Hexagonal ScWC2 from first principles

This crystal was modelled from ScCrC2 (P63/mmc) by replacing Cr by W.

Method
PBEsol: plane-wave DFT (VASP), gave the structure
PET-OMat-S: machine-learned potential, relaxed for itself

Computing times, on virtual CPUs of a shared server
Method | k-points | One run
PBEsol (VASP) | 13×13×4 | 1.8 min on 1 CPU
PET-OMat-S | n/a | under 1 s on 1 CPU
One run is the wall time to compute the 8-atom cell from scratch, at fixed geometry with those k-points, plus any analysis of its bands, orbitals and charges, which differs between methods.

The cell's proportions changed by 22% as it relaxed. The density of states is a broadened average over interpolated bands, and can be 20% or more from the value at the Fermi level itself. The formation energy's elemental references include diamond-cubic C.

Structure
data_ScWC2
_symmetry_space_group_name_H-M 'P63/mmc'
_symmetry_Int_Tables_number 194
_cell_length_a 3.096
_cell_length_b 3.096
_cell_length_c 10.502
_cell_angle_alpha 90
_cell_angle_beta 90
_cell_angle_gamma 120
loop_
_atom_site_label
_atom_site_fract_x
_atom_site_fract_y
_atom_site_fract_z
C1 0.6667 0.3333 0.1334
Sc1 0 0 0
W1 0.3333 0.6667 0.25

Properties
Property | Method and value
Formation energy (eV/atom) | PBEsol gives −0.453, PET-OMat-S gives −0.468
Volume per atom (Å³) | PBEsol gives 10.90, PET-OMat-S gives 11.19
Bulk modulus (GPa) | PET-OMat-S gives 232
Density of states at E_F (states/eV per atom) | PBEsol gives 0.67

It has no band gap in PBEsol, and the states at the Fermi level are mainly W d and C p.

Stability
At 0 K, PET-OMat-S finds no imaginary vibration in a supercell of 32 atoms.